WIr8 (I4/mmm)

The starting structure is a calculated one, made by putting other elements into a structure from the Materials Project or the Crystallography Open Database and relaxing it with the learned potential PET-OMat.

How was it computed?
We optimised the atoms and lattice with plane-wave r2SCAN in our DFT code, keeping the symmetry. We then ran the hybrid HSE06 (our DFT code) on the result. For comparison we relaxed it with PBEsol (our DFT code) and the machine-learned potential PET-MAD-S 1.6.

Computing times, on virtual CPUs of a shared AMD EPYC server
Method | k-points | One run
r2SCAN (our DFT code) | 8×8×8 | 72 s on 1 CPU
r2SCAN (VASP) | 8×8×8 | not given
PBEsol (our DFT code) | 8×8×8 | 43 s on 1 CPU
r2SCAN+SOC (our DFT code) | 8×8×8 | 96 s on 2 CPUs
HSE06 (our DFT code) | 8×8×8 | 1.7 min on 12 CPUs
HISS (our DFT code) | 8×8×8 | 68 s on 12 CPUs
PET-MAD-S 1.6 | n/a | under 1 s on 1 CPU
One run is the wall time to compute the 9-atom cell from scratch, at fixed geometry with those k-points, plus any analysis of its bands, orbitals and charges, which differs between methods.

HSE06 tends to make a metal's bands too wide and its moments too large, so a GGA is often nearer to measurement. The density of states is a broadened average over interpolated bands, and can be 20% or more from the value at the Fermi level itself.

Where are the atoms?
data_WIr8
_symmetry_space_group_name_H-M 'I4/mmm'
_symmetry_Int_Tables_number 139
_cell_length_a 8.19
_cell_length_b 8.19
_cell_length_c 3.85
_cell_angle_alpha 90
_cell_angle_beta 90
_cell_angle_gamma 90
loop_
_atom_site_label
_atom_site_fract_x
_atom_site_fract_y
_atom_site_fract_z
W1 0 0 0
Ir1 0.3376 0.3376 0
Ir2 0 0.332 0

What does the calculation predict?
Property | r2SCAN | HSE06 | PBEsol | PET-MAD-S 1.6
Formation energy (eV/atom) | −0.163 | n/a | −0.157 | −0.130
Volume per atom (Å³) | 14.35 | n/a | 14.19 | 14.45
Bulk modulus (GPa) | n/a | n/a | 380 | 277
Density of states at E_F (states/eV per atom) | 0.70 | 0.54 | 0.74 | n/a
Shear modulus (GPa) | n/a | n/a | 237 | 188
Debye temperature from elasticity (K) | n/a | n/a | 444 | 396
Highest phonon at Γ (cm⁻¹) | n/a | n/a | 203 | 187

It has no band gap in r2SCAN, and the states at the Fermi level are mainly Ir d. It has none in HSE06 or HISS either.

What is known of its stability?
At 0 K, PBEsol finds no imaginary vibration at the zone centre.